Orthorhombic NbAs2O6 from first principles

NbAs2O6 was built from NbBi2O6 (Pbca) by replacing Bi by As.

How was it computed?
We optimised the atoms and lattice with plane-wave PBEsol, keeping the symmetry. For comparison we relaxed it with the machine-learned potential SevenNet-l3i5.

Computing times, on virtual CPUs of a shared Intel Xeon (Granite Rapids) server
Method | k-points | One run
PBEsol | 6×2×6 | 2.9 min on 4 CPUs
SevenNet-l3i5 | n/a | 1.8 s on 1 CPU
One run is the wall time to compute the 36-atom cell from scratch, at fixed geometry with those k-points, plus any analysis of its bands, orbitals and charges, which differs between methods.

An atom moved by 0.9 Å as the cell relaxed, so its bonds may not be those that it was built with. A machine-learned potential finds that this structure, once disturbed, distorts and gains at least 66 meV per atom. The density of states is a broadened average over interpolated bands, and can be 20% or more from the value at the Fermi level itself.

Where are the atoms?
data_NbAs2O6
_symmetry_space_group_name_H-M 'Pbca'
_symmetry_Int_Tables_number 61
_cell_length_a 5.111
_cell_length_b 5.775
_cell_length_c 16.212
_cell_angle_alpha 90
_cell_angle_beta 90
_cell_angle_gamma 90
loop_
_atom_site_label
_atom_site_fract_x
_atom_site_fract_y
_atom_site_fract_z
O1 0.2268 0.3841 0.2279
O2 0.261 0.2452 0.0212
O3 0.099 0.4998 0.3784
Nb1 0 0 0
As1 0.0347 0.2643 0.3125

What is known of its stability?
At 0 K, SevenNet-l3i5 finds it unstable, with imaginary vibration at the zone centre (down to 229i cm⁻¹).

What does the calculation predict?
Property | PBEsol | SevenNet-l3i5
Formation energy (eV/atom) | −1.635 | −1.574
Volume per atom (Å³) | 13.29 | 14.41
Bulk modulus (GPa) | n/a | 69
Density of states within 0.4 eV of E_F (states/eV per atom) | 0.40 | n/a

It has no band gap in PBEsol, and the states at the Fermi level are mainly O p.